Relaxed structures: Mg4Zn4S5Se3

In Mg4Zn4S5Se3, every Mg atom was replaced by Be, Ca or Cd. Each began in the structure of Mg4Zn4S5Se3, and the atoms and the lattice relaxed within its symmetry.

Mg4Zn4S5Se3 (P3m1), relaxed in PBEsol (our DFT code):
{"group": "P3m1", "cell": {"a": 3.955, "c": 26.033}, "sites": [["Mg", "1a", 0, 0, 0.9996], ["Mg", "1b", "1/3", "2/3", 0.1375], ["Mg", "1b", "1/3", "2/3", 0.3788], ["Mg", "1c", "2/3", "1/3", 0.8615], ["S", "1b", "1/3", "2/3", 0.2316], ["S", "1b", "1/3", "2/3", 0.473], ["S", "1b", "1/3", "2/3", 0.8303], ["S", "1c", "2/3", "1/3", 0.3477], ["S", "1c", "2/3", "1/3", 0.7144], ["Se", "1a", 0, 0, 0.098], ["Se", "1a", 0, 0, 0.5933], ["Se", "1c", "2/3", "1/3", 0.96], ["Zn", "1a", 0, 0, 0.4996], ["Zn", "1b", "1/3", "2/3", 0.7411], ["Zn", "1c", "2/3", "1/3", 0.2587], ["Zn", "1c", "2/3", "1/3", 0.6253]]}

Mg4Zn4S5Se3 (P3m1), relaxed in LDA (CP2K):
{"group": "P3m1", "cell": {"a": 3.932, "c": 25.883}, "sites": [["Mg", "1a", 0, 0, 0.9998], ["Mg", "1b", "1/3", "2/3", 0.1377], ["Mg", "1b", "1/3", "2/3", 0.3793], ["Mg", "1c", "2/3", "1/3", 0.8609], ["S", "1b", "1/3", "2/3", 0.2324], ["S", "1b", "1/3", "2/3", 0.474], ["S", "1b", "1/3", "2/3", 0.829], ["S", "1c", "2/3", "1/3", 0.3476], ["S", "1c", "2/3", "1/3", 0.7139], ["Se", "1a", 0, 0, 0.0984], ["Se", "1a", 0, 0, 0.5934], ["Se", "1c", "2/3", "1/3", 0.9599], ["Zn", "1a", 0, 0, 0.5], ["Zn", "1b", "1/3", "2/3", 0.74], ["Zn", "1c", "2/3", "1/3", 0.2588], ["Zn", "1c", "2/3", "1/3", 0.6251]]}

Be4Zn4S5Se3 (P3m1), relaxed in PBEsol (our DFT code):
{"group": "P3m1", "cell": {"a": 3.68, "c": 24.184}, "sites": [["Be", "1a", 0, 0, 0.0035], ["Be", "1b", "1/3", "2/3", 0.1254], ["Be", "1b", "1/3", "2/3", 0.3675], ["Be", "1c", "2/3", "1/3", 0.8816], ["S", "1b", "1/3", "2/3", 0.2112], ["S", "1b", "1/3", "2/3", 0.4536], ["S", "1b", "1/3", "2/3", 0.8566], ["S", "1c", "2/3", "1/3", 0.3422], ["S", "1c", "2/3", "1/3", 0.7254], ["Se", "1a", 0, 0, 0.0951], ["Se", "1a", 0, 0, 0.5882], ["Se", "1c", "2/3", "1/3", 0.9735], ["Zn", "1a", 0, 0, 0.4884], ["Zn", "1b", "1/3", "2/3", 0.7608], ["Zn", "1c", "2/3", "1/3", 0.2465], ["Zn", "1c", "2/3", "1/3", 0.6308]]}

Ca4Zn4S5Se3 (P3m1), unstable to distortion according to a learned potential, relaxed in PBEsol (our DFT code):
{"group": "P3m1", "cell": {"a": 4.09, "c": 28.056}, "sites": [["Ca", "1a", 0, 0, 0.9984], ["Ca", "1b", "1/3", "2/3", 0.1463], ["Ca", "1b", "1/3", "2/3", 0.3886], ["Ca", "1c", "2/3", "1/3", 0.8504], ["S", "1b", "1/3", "2/3", 0.2433], ["S", "1b", "1/3", "2/3", 0.4856], ["S", "1b", "1/3", "2/3", 0.8106], ["S", "1c", "2/3", "1/3", 0.3492], ["S", "1c", "2/3", "1/3", 0.7056], ["Se", "1a", 0, 0, 0.0983], ["Se", "1a", 0, 0, 0.5957], ["Se", "1c", "2/3", "1/3", 0.9502], ["Zn", "1a", 0, 0, 0.5092], ["Zn", "1b", "1/3", "2/3", 0.7286], ["Zn", "1c", "2/3", "1/3", 0.2674], ["Zn", "1c", "2/3", "1/3", 0.623]]}

Cd4Zn4S5Se3 (P3m1), relaxed in PBEsol (our DFT code):
{"group": "P3m1", "cell": {"a": 4.001, "c": 26.593}, "sites": [["Cd", "1a", 0, 0, 0.0001], ["Cd", "1b", "1/3", "2/3", 0.1407], ["Cd", "1b", "1/3", "2/3", 0.3826], ["Cd", "1c", "2/3", "1/3", 0.8593], ["S", "1b", "1/3", "2/3", 0.2348], ["S", "1b", "1/3", "2/3", 0.4772], ["S", "1b", "1/3", "2/3", 0.824], ["S", "1c", "2/3", "1/3", 0.3472], ["S", "1c", "2/3", "1/3", 0.7116], ["Se", "1a", 0, 0, 0.0978], ["Se", "1a", 0, 0, 0.5939], ["Se", "1c", "2/3", "1/3", 0.9574], ["Zn", "1a", 0, 0, 0.5022], ["Zn", "1b", "1/3", "2/3", 0.7369], ["Zn", "1c", "2/3", "1/3", 0.2601], ["Zn", "1c", "2/3", "1/3", 0.6245]]}

Cd4Zn4S5Se3 (P3m1), relaxed in LDA (CP2K):
{"group": "P3m1", "cell": {"a": 3.969, "c": 26.435}, "sites": [["Cd", "1a", 0, 0, 0.0002], ["Cd", "1b", "1/3", "2/3", 0.1407], ["Cd", "1b", "1/3", "2/3", 0.3831], ["Cd", "1c", "2/3", "1/3", 0.8595], ["S", "1b", "1/3", "2/3", 0.2351], ["S", "1b", "1/3", "2/3", 0.4778], ["S", "1b", "1/3", "2/3", 0.8233], ["S", "1c", "2/3", "1/3", 0.3469], ["S", "1c", "2/3", "1/3", 0.7114], ["Se", "1a", 0, 0, 0.0977], ["Se", "1a", 0, 0, 0.594], ["Se", "1c", "2/3", "1/3", 0.9573], ["Zn", "1a", 0, 0, 0.5025], ["Zn", "1b", "1/3", "2/3", 0.7363], ["Zn", "1c", "2/3", "1/3", 0.2599], ["Zn", "1c", "2/3", "1/3", 0.6245]]}

Cd4Zn4S5Se3 (P3m1), held on the lattice of Mg4Zn4S5Se3, relaxed in r2SCAN (our DFT code):
{"group": "P3m1", "cell": {"a": 3.976, "c": 26.089}, "sites": [["Cd", "1a", 0, 0, 0], ["Cd", "1b", "1/3", "2/3", 0.1411], ["Cd", "1b", "1/3", "2/3", 0.383], ["Cd", "1c", "2/3", "1/3", 0.8586], ["S", "1b", "1/3", "2/3", 0.236], ["S", "1b", "1/3", "2/3", 0.4783], ["S", "1b", "1/3", "2/3", 0.8234], ["S", "1c", "2/3", "1/3", 0.3477], ["S", "1c", "2/3", "1/3", 0.7115], ["Se", "1a", 0, 0, 0.0981], ["Se", "1a", 0, 0, 0.5942], ["Se", "1c", "2/3", "1/3", 0.9571], ["Zn", "1a", 0, 0, 0.5021], ["Zn", "1b", "1/3", "2/3", 0.7356], ["Zn", "1c", "2/3", "1/3", 0.26], ["Zn", "1c", "2/3", "1/3", 0.6238]]}

Cd4Zn4S5Se3 (P3m1), held on the lattice of Mg4Zn4S5Se3, relaxed in PBEsol (our DFT code):
{"group": "P3m1", "cell": {"a": 3.955, "c": 26.033}, "sites": [["Cd", "1a", 0, 0, 0.0002], ["Cd", "1b", "1/3", "2/3", 0.1412], ["Cd", "1b", "1/3", "2/3", 0.3829], ["Cd", "1c", "2/3", "1/3", 0.8588], ["S", "1b", "1/3", "2/3", 0.2358], ["S", "1b", "1/3", "2/3", 0.4779], ["S", "1b", "1/3", "2/3", 0.8237], ["S", "1c", "2/3", "1/3", 0.3476], ["S", "1c", "2/3", "1/3", 0.7117], ["Se", "1a", 0, 0, 0.0981], ["Se", "1a", 0, 0, 0.594], ["Se", "1c", "2/3", "1/3", 0.9572], ["Zn", "1a", 0, 0, 0.5017], ["Zn", "1b", "1/3", "2/3", 0.7359], ["Zn", "1c", "2/3", "1/3", 0.2598], ["Zn", "1c", "2/3", "1/3", 0.624]]}
